CoRu8 (I4/mmm)

CoRu8 was modelled from CoNi8 (I4/mmm) by replacing Ni by Ru.

Method
The geometry is from PBEsol (our DFT code, 420 eV cutoff) under symmetry constraints. Single-point runs followed with the hybrid HSE06 (our DFT code) and the hybrid HISS (our DFT code). Values from the machine-learned potential SevenNet-0 follow a separate relaxation.

Computing times, on virtual CPUs of a shared AMD EPYC server
Method | k-points | One run
PBEsol (our DFT code) | 10×10×10 | 71 s on 1 CPU
r2SCAN (VASP) | 10×10×10 | not given
HSE06 (our DFT code) | 10×10×10 | 58 s on 16 CPUs
HISS (our DFT code) | 10×10×10 | 68 s on 16 CPUs
SevenNet-0 | n/a | under 1 s on 1 CPU
One run is the wall time to compute the 9-atom cell from scratch, at fixed geometry with those k-points, plus any analysis of its bands, orbitals and charges, which differs between methods.

The properties listed below are for a state with no moment on Co. HSE06 tends to make a metal's bands too wide and its moments too large, so a GGA is often nearer to measurement. HISS tends to make a metal's bands too wide and its moments too large, so a GGA is often nearer to measurement. HISS is a doubly range-separated hybrid on PBE, with exact exchange only at middle range. The density of states is a broadened average over interpolated bands, and can be 20% or more from the value at the Fermi level itself.

Structure
The crystal is tetragonal (I4/mmm). Its primitive cell in extended XYZ format, in Å:
9
Lattice="-3.9617 3.9617 1.8679 3.9617 -3.9617 1.8679 3.9617 3.9617 -1.8679" pbc="T T T"
Co 0 0 0
Ru 2.654 2.654 0
Ru 1.307 1.307 1.868
Ru 1.307 -1.307 1.868
Ru -1.307 1.307 1.868
Ru 2.63 0 0
Ru 5.293 0 0
Ru 0 2.63 0
Ru 0 5.293 0

Properties
Property | Method and value
Formation energy (eV/atom) | PBEsol gives 0.126, SevenNet-0 gives 0.058
Volume per atom (Å³) | PBEsol gives 13.03, SevenNet-0 gives 13.70
Density of states at E_F (states/eV per atom) | PBEsol gives 1.10, HSE06 gives 0.83, HISS gives 0.79

It has no band gap in PBEsol, and the states at the Fermi level are mainly Ru d. It has none in HSE06 or HISS either.

Stability
At 0 K, SevenNet-0 finds it unstable, with imaginary vibration at the zone centre (down to 74i cm⁻¹). In PBEsol it is unstable against its elements.